Relaxed structures: PdTe

In PdTe, every Pd atom was replaced by Sc, Ni or Rh. Each began in the structure of PdTe, and the atoms and the lattice relaxed within its symmetry.

PdTe (P63/mmc), relaxed in PBE (CP2K):
{"group": "P6_3/mmc", "cell": {"a": 4.242, "c": 5.792}, "sites": [["Pd", "2a", 0, 0, 0], ["Te", "2c", "1/3", "2/3", 0.25]]}

ScTe (P63/mmc), relaxed in PBEsol (VASP):
{"group": "P6_3/mmc", "cell": {"a": 4.061, "c": 6.901}, "sites": [["Sc", "2a", 0, 0, 0], ["Te", "2c", "1/3", "2/3", 0.25]]}

NiTe (P63/mmc), held on the lattice of PdTe, spin-polarized, relaxed in PBEsol (VASP):
{"group": "P6_3/mmc", "cell": {"a": 4.159, "c": 5.612}, "sites": [["Ni", "2a", 0, 0, 0], ["Te", "2c", "1/3", "2/3", 0.25]]}

NiTe (P63/mmc), held on the lattice of PdTe, spin-polarized, relaxed in r2SCAN (VASP):
{"group": "P6_3/mmc", "cell": {"a": 4.184, "c": 5.741}, "sites": [["Ni", "2a", 0, 0, 0], ["Te", "2c", "1/3", "2/3", 0.25]]}
